Relaxed structures: Cd7Se3Te4

In Cd7Se3Te4, one Te atom in 8 (site 2 of 4) was replaced by As, Br or Sb. All runs used one cell of 28 atoms, in which the atoms and the lattice relaxed.

Cd7Se3Te4 (P1), relaxed in r2SCAN:
28
Lattice="-7.4745 2.2608 -0.0228 -0.001 9.04 -0.0001 1.3184 -4.52 -13.4022" pbc="T T T"
Cd -6.112 2.261 -13.278
Cd -6.113 6.781 -13.278
Se 0.678 -2.26 -11.973
Se 0.678 2.26 -11.973
Cd -1.967 -2.26 -11.522
Cd -1.967 2.26 -11.522
Se -2.666 0 -10.24
Se -2.667 4.52 -10.24
Cd -5.302 0 -9.779
Cd -5.303 4.52 -9.779
Te -6.077 2.26 -8.285
Te -6.077 6.78 -8.285
Cd -1.41 0 -7.893
Cd -1.41 4.52 -7.893
Te -2.062 2.26 -6.334
Te -2.063 6.78 -6.334
Cd -4.818 2.261 -5.754
Cd -4.819 6.781 -5.754
Te -5.487 4.521 -4.21
Te -5.488 9.041 -4.21
Cd -0.802 2.261 -3.808
Cd -0.803 6.781 -3.808
Te -1.456 0.001 -2.254
Te -1.456 4.521 -2.254
Cd -4.224 4.521 -1.672
Cd -4.224 9.041 -1.673
Se -4.799 2.261 -0.335
Se -4.8 6.781 -0.335

Cd7Se3Te4 (P1), relaxed in PBEsol:
28
Lattice="-7.4019 2.2395 -0.0194 -0.002 8.9515 -0.0003 1.3119 -4.4756 -13.28" pbc="T T T"
Cd -6.043 2.239 -13.157
Cd -6.044 6.715 -13.157
Se 0.677 -2.238 -11.864
Se 0.676 2.238 -11.865
Cd -1.943 -2.237 -11.412
Cd -1.944 2.238 -11.413
Se -2.641 0.001 -10.142
Se -2.642 4.476 -10.142
Cd -5.252 0.001 -9.681
Cd -5.253 4.476 -9.681
Te -6.02 2.239 -8.201
Te -6.021 6.714 -8.202
Cd -1.397 0.001 -7.816
Cd -1.398 4.477 -7.816
Te -2.042 2.239 -6.273
Te -2.043 6.715 -6.274
Cd -4.77 2.239 -5.699
Cd -4.771 6.715 -5.699
Te -5.431 4.477 -4.171
Te -5.432 8.953 -4.171
Cd -0.79 2.239 -3.775
Cd -0.791 6.715 -3.776
Te -1.435 0.001 -2.237
Te -1.436 4.477 -2.237
Cd -4.176 4.477 -1.661
Cd -4.177 8.953 -1.661
Se -4.747 2.239 -0.335
Se -4.748 6.715 -0.335

As substituting for Te (site 2 of 4) in Cd7Se3Te4 (P1), 1 in 8, relaxed in r2SCAN:
28
Lattice="-7.431 2.2165 0.0159 0.0011 8.8698 0.0006 1.3787 -4.4356 -13.5057" pbc="T T T"
Cd -6 2.222 -13.303
Cd -6.018 6.645 -13.335
Se 0.737 -2.225 -12.024
Se 0.727 2.223 -12.009
Cd -1.899 -2.231 -11.576
Cd -1.919 2.233 -11.567
Se -2.628 -0.006 -10.27
Se -2.619 4.443 -10.239
Cd -5.257 -0.181 -9.742
Cd -5.254 4.616 -9.73
Te -5.992 2.215 -8.329
As -6.013 6.655 -8.283
Cd -1.158 4.45 -7.992
Cd -1.352 -0.014 -7.936
Te -2.009 2.247 -6.384
Te -2.052 6.617 -6.382
Cd -4.879 6.644 -5.97
Cd -4.773 2.223 -5.796
Te -5.406 4.464 -4.227
Te -5.417 8.838 -4.245
Cd -0.762 2.218 -3.865
Cd -0.78 6.649 -3.877
Te -1.425 -0.003 -2.276
Te -1.408 4.435 -2.252
Cd -4.175 4.433 -1.672
Cd -4.193 8.869 -1.686
Se -4.77 2.213 -0.311
Se -4.763 6.654 -0.307

As substituting for Te (site 2 of 4) in Cd7Se3Te4 (P1), 1 in 8, relaxed in PBEsol:
28
Lattice="-7.363 2.1947 0.017 0.0003 8.7798 0.0009 1.3687 -4.3911 -13.3798" pbc="T T T"
Cd -5.942 2.199 -13.187
Cd -5.96 6.578 -13.212
Se 0.732 -2.201 -11.911
Se 0.723 2.198 -11.899
Cd -1.88 -2.208 -11.464
Cd -1.898 2.209 -11.457
Se -2.605 -0.005 -10.168
Se -2.6 4.396 -10.139
Cd -5.21 -0.175 -9.646
Cd -5.211 4.565 -9.635
Te -5.94 2.192 -8.248
As -5.962 6.588 -8.199
Cd -1.338 -0.015 -7.855
Cd -1.154 4.405 -7.915
Te -1.996 2.227 -6.323
Te -2.035 6.548 -6.317
Cd -4.827 6.577 -5.907
Cd -4.731 2.2 -5.742
Te -5.356 4.421 -4.188
Te -5.364 8.747 -4.203
Cd -0.753 2.195 -3.835
Cd -0.766 6.582 -3.844
Te -1.408 -0.003 -2.258
Te -1.394 4.39 -2.237
Cd -4.134 4.388 -1.662
Cd -4.148 8.78 -1.673
Se -4.723 2.192 -0.307
Se -4.716 6.586 -0.306

Br substituting for Te (site 2 of 4) in Cd7Se3Te4 (P1), 1 in 8, relaxed in r2SCAN:
28
Lattice="-7.5044 2.2625 -0.0065 0.0015 9.0552 0.0079 1.3486 -4.5392 -13.4738" pbc="T T T"
Cd -6.114 2.259 -13.307
Cd -6.093 6.771 -13.325
Se 0.683 -2.294 -12.028
Se 0.682 2.268 -12.011
Cd -1.978 -2.267 -11.611
Cd -1.981 2.241 -11.577
Se -2.69 -0.032 -10.272
Se -2.64 4.53 -10.268
Cd -5.308 0.074 -9.88
Cd -5.274 4.447 -9.881
Te -6.089 2.26 -8.277
Br -6.093 6.783 -8.29
Cd -1.408 0.007 -7.96
Cd -1.504 4.503 -7.897
Te -2.035 6.795 -6.373
Te -2.001 2.24 -6.335
Cd -4.768 2.259 -5.768
Cd -4.76 6.788 -5.692
Te -5.496 4.513 -4.244
Te -5.506 9.06 -4.242
Cd -0.778 2.265 -3.769
Cd -0.796 6.789 -3.802
Te -1.459 -0.008 -2.262
Te -1.455 4.532 -2.253
Cd -4.238 4.54 -1.67
Cd -4.241 9.045 -1.667
Se -4.819 2.265 -0.362
Se -4.831 6.789 -0.332

Br substituting for Te (site 2 of 4) in Cd7Se3Te4 (P1), 1 in 8, relaxed in PBEsol:
28
Lattice="-7.4278 2.2388 -0.0034 0.0025 8.9636 0.0098 1.339 -4.4961 -13.3431" pbc="T T T"
Cd -6.043 2.235 -13.174
Cd -6.022 6.698 -13.192
Se 0.679 -2.272 -11.916
Se 0.677 2.242 -11.894
Cd -1.956 -2.248 -11.494
Cd -1.96 2.216 -11.458
Se -2.664 -0.035 -10.17
Se -2.612 4.481 -10.162
Cd -5.262 0.065 -9.77
Cd -5.223 4.406 -9.769
Te -6.031 2.234 -8.187
Br -6.034 6.712 -8.203
Cd -1.396 0.003 -7.877
Cd -1.474 4.455 -7.813
Te -1.981 2.212 -6.268
Te -2.009 6.724 -6.304
Cd -4.719 2.235 -5.709
Cd -4.713 6.717 -5.645
Te -5.438 4.465 -4.201
Te -5.445 8.966 -4.197
Cd -0.784 6.721 -3.765
Cd -0.767 2.241 -3.735
Te -1.438 -0.009 -2.241
Te -1.433 4.486 -2.232
Cd -4.186 4.496 -1.661
Cd -4.19 8.953 -1.656
Se -4.764 2.243 -0.362
Se -4.776 6.721 -0.33

Sb substituting for Te (site 2 of 4) in Cd7Se3Te4 (P1), 1 in 8, relaxed in r2SCAN:
28
Lattice="-7.4717 2.2243 0.0208 0.002 8.9038 0.0007 1.3946 -4.4525 -13.5827" pbc="T T T"
Cd -6.016 2.219 -13.448
Cd -6.028 6.68 -13.427
Se 0.751 2.216 -12.151
Se 0.753 -2.217 -12.136
Cd -1.887 2.236 -11.666
Cd -1.884 -2.234 -11.636
Se -2.589 0.01 -10.342
Se -2.616 4.444 -10.336
Cd -5.228 -0.086 -9.89
Cd -5.258 4.542 -9.892
Te -6.025 2.224 -8.366
Sb -6.047 6.683 -8.296
Cd -1.362 -0.013 -7.977
Cd -1.325 4.454 -7.994
Te -2.048 2.222 -6.398
Te -2.062 6.668 -6.389
Cd -4.805 2.221 -5.81
Cd -4.857 6.68 -5.82
Te -5.449 4.443 -4.205
Te -5.457 8.908 -4.2
Cd -0.773 2.219 -3.883
Cd -0.784 6.685 -3.878
Te -1.441 0.002 -2.278
Te -1.432 4.448 -2.292
Cd -4.191 4.437 -1.665
Cd -4.201 8.915 -1.658
Se -4.787 2.227 -0.281
Se -4.78 6.674 -0.312

Sb substituting for Te (site 2 of 4) in Cd7Se3Te4 (P1), 1 in 8, relaxed in PBEsol:
28
Lattice="-7.4 2.2021 0.0233 0.0013 8.8129 0.0009 1.3862 -4.4074 -13.4611" pbc="T T T"
Cd -5.953 2.196 -13.331
Cd -5.964 6.613 -13.306
Se 0.75 -2.194 -12.026
Se 0.748 2.192 -12.042
Cd -1.865 2.214 -11.559
Cd -1.863 -2.211 -11.526
Se -2.565 0.011 -10.244
Se -2.594 4.398 -10.238
Cd -5.178 -0.083 -9.793
Cd -5.211 4.494 -9.796
Te -5.967 2.2 -8.285
Sb -5.992 6.616 -8.211
Cd -1.344 -0.013 -7.901
Cd -1.317 4.41 -7.918
Te -2.028 2.201 -6.339
Te -2.044 6.6 -6.329
Cd -4.759 2.197 -5.759
Cd -4.804 6.613 -5.76
Te -5.393 4.396 -4.168
Te -5.401 8.818 -4.159
Cd -0.761 2.195 -3.853
Cd -0.772 6.617 -3.848
Te -1.421 0.002 -2.262
Te -1.414 4.403 -2.279
Cd -4.146 4.391 -1.654
Cd -4.154 8.826 -1.646
Se -4.737 2.205 -0.278
Se -4.731 6.605 -0.312
